Orthorhombic Cs4NaAgTa2S8 from first principles

Cs4NaAgTa2S8 was built from Cs2AgTaS4 (Fddd) by replacing 50% of the Ag by Na in an ordered pattern.

How was it computed?
PBEsol: plane-wave DFT (GPAW), gave the structure
MACE-MPA-0: machine-learned potential, relaxed for itself
r2SCAN+rVV10: meta-GGA DFT (VASP), at the PBEsol geometry

Computing times, on virtual CPUs of a shared server
Method | k-points | One run
PBEsol (GPAW) | 4×4×4 | 5.7 min on 8 CPUs
r2SCAN+rVV10 (VASP) | 4×4×4 | not given
MACE-MPA-0 | n/a | under 1 s on 1 CPU
One run is the wall time to compute the 16-atom cell from scratch, at fixed geometry with those k-points, plus any analysis of its bands, orbitals and charges, which differs between methods.

The formation energy's elemental references include the S8 molecule.

Where are the atoms?
The crystal is orthorhombic (F222). Its primitive cell in extended XYZ format, in Å:
16
Lattice="6.1675 0 0 -3.0837 0 7.0205 -3.0837 -12.1068 0" pbc="T T T"
S 1.248 -10.774 1.358
S 1.248 -1.333 5.663
S 1.835 -1.333 1.358
S -4.332 -10.774 5.663
S -0.216 -7.361 4.843
S -2.867 -4.746 4.843
S -0.216 -4.746 2.177
S 3.3 -7.361 2.177
Na 0 0 0
Ag 1.542 -6.053 3.51
Cs 0 -7.744 0
Cs 3.084 -4.363 0
Cs -1.542 -10.382 3.51
Cs -1.542 -1.724 3.51
Ta 3.084 0 0
Ta -1.542 -6.053 3.51

What is known of its stability?
At 0 K, MACE-MPA-0 finds a vibration that is very soft or unstable. Its PBEsol energy of mixing from Cs2AgTaS4 and Cs2NaTaS4 in the Fddd structure is +16 meV/atom.

What does the calculation predict?
Property | Method and value
Band gap (eV) | PBEsol gives 2.41, r2SCAN+rVV10 gives 2.71
Formation energy (eV/atom) | PBEsol gives −1.152, MACE-MPA-0 gives −1.172
Volume per atom (Å³) | PBEsol gives 32.76, MACE-MPA-0 gives 35.68
Harmonic-mean electron mass (m_e) | PBEsol gives 1.983

In PBEsol the gap is indirect; the valence edge is mainly S p and Ag d; the conduction edge is mainly Ta d.